Relaxed structures: Pd5Au7

The outermost plane of Au on both faces of a (100) film of Pd5Au7 was replaced by Ni, Ag or Cd. The film has 24 atoms in its cell. They relaxed, at the in-plane lattice that an earlier step gave it.

A (100) film of Pd5Au7, about 13 Å thick ({10-12} on the underlying hexagonal axes), relaxed in PBEsol:
24
Lattice="10.5137 0 0 0 2.8291 0 0 0 24.4262" pbc="T T F"
Pd 9.855 0 6.6
Au 2.229 0 6.809
Pd 7.509 1.415 6.892
Au 5.074 0 7.108
Au 0.572 1.415 8.637
Pd 3.392 1.415 8.928
Au 8.631 0 9.054
Au 6.179 1.415 9.352
Au 1.692 0 10.801
Au 4.478 0 11.128
Pd 9.767 1.415 11.173
Pd 7.329 0 11.502
Pd 2.818 1.415 12.924
Pd 0.38 0 13.253
Au 5.669 1.415 13.298
Au 8.455 1.415 13.626
Au 3.968 0 15.074
Au 1.516 1.415 15.372
Pd 6.755 0 15.499
Au 9.575 0 15.789
Au 5.073 1.415 17.318
Pd 2.638 0 17.534
Au 7.918 1.415 17.618
Pd 0.292 1.415 17.827

A (100) film of Pd5Au7, about 13 Å thick ({10-12} on the underlying hexagonal axes), relaxed in r2SCAN:
24
Lattice="10.5137 0 0 0 2.8291 0 0 0 24.4262" pbc="T T F"
Pd 9.888 0 6.505
Au 2.24 0 6.677
Pd 7.522 1.415 6.789
Au 5.077 0 6.966
Au 0.598 1.415 8.581
Pd 3.401 1.415 8.849
Au 8.643 0 8.99
Au 6.178 1.415 9.269
Au 1.7 0 10.795
Au 4.482 0 11.1
Pd 9.767 1.415 11.151
Pd 7.314 0 11.469
Pd 2.833 1.415 12.957
Pd 0.38 0 13.275
Au 5.665 1.415 13.326
Au 8.447 1.415 13.632
Au 3.969 0 15.157
Au 1.504 1.415 15.436
Pd 6.746 0 15.577
Au 9.549 0 15.845
Au 5.07 1.415 17.46
Pd 2.625 0 17.637
Au 7.907 1.415 17.749
Pd 0.259 1.415 17.921

A (100) film of Pd5Au7, about 13 Å thick ({10-12} on the underlying hexagonal axes), with Ni for the outermost Au, spin-polarized, relaxed in PBEsol:
24
Lattice="10.5137 0 0 0 2.8291 0 0 0 24.2262" pbc="T T F"
Pd 9.756 0 6.488
Pd 7.418 1.415 6.811
Au 4.988 0 7.038
Ni 2.292 0 7.103
Au 0.578 1.415 8.433
Pd 3.382 1.415 8.866
Au 8.63 0 8.954
Au 6.173 1.415 9.286
Au 1.659 0 10.667
Au 4.468 0 11.053
Pd 9.771 1.415 11.065
Pd 7.36 0 11.421
Pd 2.787 1.415 12.805
Pd 0.376 0 13.161
Au 5.679 1.415 13.173
Au 8.488 1.415 13.559
Au 3.974 0 14.94
Au 1.517 1.415 15.272
Pd 6.765 0 15.36
Au 9.569 0 15.793
Ni 7.855 1.415 17.123
Au 5.159 1.415 17.188
Pd 2.729 0 17.415
Pd 0.39 1.415 17.739

A (100) film of Pd5Au7, about 13 Å thick ({10-12} on the underlying hexagonal axes), with Ni for the outermost Au, spin-polarized, relaxed in r2SCAN (doubtful):
24
Lattice="10.5137 0 0 0 2.8291 0 0 0 24.2262" pbc="T T F"
Pd 9.953 0 6.417
Pd 7.497 1.415 6.69
Ni 2.199 0 6.931
Au 5.012 0 6.861
Au 0.587 1.415 8.489
Pd 3.378 1.415 8.688
Au 8.627 0 8.877
Au 6.16 1.415 9.17
Au 1.7 0 10.696
Au 4.474 0 10.996
Pd 9.759 1.415 11.05
Pd 7.309 0 11.366
Pd 2.838 1.415 12.86
Pd 0.388 0 13.176
Au 5.673 1.415 13.23
Au 8.447 1.415 13.53
Au 3.987 0 15.056
Au 1.52 1.415 15.349
Pd 6.769 0 15.538
Au 9.56 0 15.737
Ni 7.947 1.415 17.295
Au 5.135 1.415 17.365
Pd 2.65 0 17.536
Pd 0.194 1.415 17.809

A (100) film of Pd5Au7, about 13 Å thick ({10-12} on the underlying hexagonal axes), with Ag for the outermost Au, relaxed in PBEsol:
24
Lattice="10.5137 0 0 0 2.8291 0 0 0 24.2262" pbc="T T F"
Pd 9.815 0 6.5
Ag 2.232 0 6.693
Pd 7.485 1.415 6.808
Au 5.073 0 7.05
Au 0.583 1.415 8.496
Pd 3.386 1.415 8.824
Au 8.635 0 8.961
Au 6.183 1.415 9.287
Au 1.683 0 10.674
Au 4.471 0 11.035
Pd 9.771 1.415 11.074
Pd 7.347 0 11.421
Pd 2.8 1.415 12.805
Pd 0.376 0 13.152
Au 5.676 1.415 13.191
Au 8.464 1.415 13.552
Au 3.964 0 14.939
Au 1.512 1.415 15.265
Pd 6.761 0 15.402
Au 9.564 0 15.73
Au 5.074 1.415 17.176
Pd 2.662 0 17.418
Ag 7.915 1.415 17.534
Pd 0.332 1.415 17.726

A (100) film of Pd5Au7, about 13 Å thick ({10-12} on the underlying hexagonal axes), with Ag for the outermost Au, relaxed in r2SCAN:
24
Lattice="10.5137 0 0 0 2.8291 0 0 0 24.2262" pbc="T T F"
Pd 9.853 0 6.407
Ag 2.24 0 6.559
Pd 7.498 1.415 6.706
Au 5.071 0 6.904
Au 0.613 1.415 8.438
Pd 3.398 1.415 8.742
Au 8.649 0 8.898
Au 6.183 1.415 9.202
Au 1.694 0 10.667
Au 4.476 0 11.007
Pd 9.77 1.415 11.054
Pd 7.329 0 11.387
Pd 2.818 1.415 12.84
Pd 0.377 0 13.172
Au 5.671 1.415 13.22
Au 8.453 1.415 13.559
Au 3.964 0 15.024
Au 1.498 1.415 15.328
Pd 6.748 0 15.485
Au 9.534 0 15.788
Au 5.075 1.415 17.322
Pd 2.649 0 17.521
Ag 7.907 1.415 17.668
Pd 0.294 1.415 17.819

A (100) film of Pd5Au7, about 13 Å thick ({10-12} on the underlying hexagonal axes), with Cd for the outermost Au, relaxed in PBEsol:
24
Lattice="10.5137 0 0 0 2.8291 0 0 0 24.2262" pbc="T T F"
Pd 9.888 0 6.496
Cd 2.201 0 6.661
Pd 7.514 1.415 6.789
Au 5.091 0 7.008
Au 0.554 1.415 8.549
Pd 3.376 1.415 8.777
Au 8.615 0 8.949
Au 6.171 1.415 9.262
Au 1.69 0 10.691
Au 4.474 0 11.023
Pd 9.755 1.415 11.078
Pd 7.327 0 11.414
Pd 2.82 1.415 12.812
Pd 0.392 0 13.148
Au 5.673 1.415 13.203
Au 8.457 1.415 13.535
Au 3.976 0 14.965
Au 1.532 1.415 15.278
Pd 6.771 0 15.449
Au 9.593 0 15.677
Au 5.056 1.415 17.218
Pd 2.633 0 17.437
Cd 7.946 1.415 17.566
Pd 0.259 1.415 17.731

A (100) film of Pd5Au7, about 13 Å thick ({10-12} on the underlying hexagonal axes), with Cd for the outermost Au, relaxed in r2SCAN:
24
Lattice="10.5137 0 0 0 2.8291 0 0 0 24.2262" pbc="T T F"
Pd 9.932 0 6.399
Cd 2.212 0 6.536
Pd 7.526 1.415 6.687
Au 5.087 0 6.859
Au 0.577 1.415 8.495
Pd 3.383 1.415 8.689
Au 8.624 0 8.883
Au 6.165 1.415 9.177
Au 1.697 0 10.685
Au 4.477 0 10.994
Pd 9.753 1.415 11.056
Pd 7.308 0 11.381
Pd 2.839 1.415 12.845
Pd 0.394 0 13.171
Au 5.67 1.415 13.233
Au 8.449 1.415 13.541
Au 3.982 0 15.049
Au 1.523 1.415 15.343
Pd 6.764 0 15.537
Au 9.57 0 15.731
Au 5.06 1.415 17.367
Pd 2.621 0 17.539
Cd 7.935 1.415 17.69
Pd 0.214 1.415 17.827
